Relaxed structures: ReTe2

Films of ReTe2 with (001) faces were cut to different thicknesses. Each has the bulk's composition, and bare surfaces. The in-plane lattice was held at the bulk's, and all atoms relaxed.

The (001) surface of ReTe2 (Pa-3), 6.5 Å film, relaxed in PBEsol (Quantum ESPRESSO):
12
Lattice="6.4967 0 0 0 6.4967 0 0 0 18.0262" pbc="T T F"
Te 2.034 1.151 7.248
Te 5.281 2.097 7.244
Te 1.214 4.4 7.248
Te 4.464 5.346 7.244
Re 0.002 0 8.667
Re 3.247 3.248 8.667
Re 3.25 0 9.359
Re 6.495 3.248 9.359
Te 5.282 1.151 10.779
Te 2.033 2.097 10.782
Te 4.462 4.4 10.779
Te 1.216 5.346 10.782

The (001) surface of ReTe2 (Pa-3), 9.8 Å film, relaxed in PBEsol (Quantum ESPRESSO):
18
Lattice="6.4967 0 0 0 6.4967 0 0 0 21.295" pbc="T T F"
Te 5.408 1.117 6.594
Te 4.337 4.365 6.594
Re 3.552 2.239 8.139
Te 1.028 3.192 8.137
Re 6.193 5.487 8.139
Te 2.221 6.441 8.137
Te 5.42 1.036 9.757
Te 4.325 4.284 9.757
Re 3.248 0 10.647
Re 0 3.248 10.647
Te 2.172 2.212 11.538
Te 1.077 5.461 11.538
Te 4.276 0.056 13.158
Re 0.304 1.01 13.156
Te 5.469 3.304 13.158
Re 2.944 4.258 13.156
Te 2.16 2.132 14.701
Te 1.089 5.38 14.701

The (001) surface of ReTe2 (Pa-3), 13.1 Å film, relaxed in PBEsol (Quantum ESPRESSO):
24
Lattice="6.4967 0 0 0 6.4967 0 0 0 24.5637" pbc="T T F"
Te 5.4 1.579 6.63
Te 4.345 4.828 6.63
Te 2.222 0.431 8.13
Te 1.027 3.68 8.13
Re 3.551 2.726 8.182
Re 6.194 5.975 8.182
Te 5.428 1.509 9.825
Te 4.317 4.758 9.825
Re 3.123 0.575 10.667
Re 0.125 3.824 10.667
Te 2.411 2.923 11.565
Te 0.837 6.172 11.565
Te 5.659 2.923 12.999
Te 4.086 6.172 12.999
Re 6.371 0.575 13.897
Re 3.374 3.824 13.897
Te 2.18 1.509 14.738
Te 1.068 4.758 14.738
Te 5.47 0.431 16.434
Re 0.303 2.726 16.381
Te 4.275 3.68 16.434
Re 2.945 5.975 16.381
Te 2.152 1.579 17.933
Te 1.097 4.828 17.933
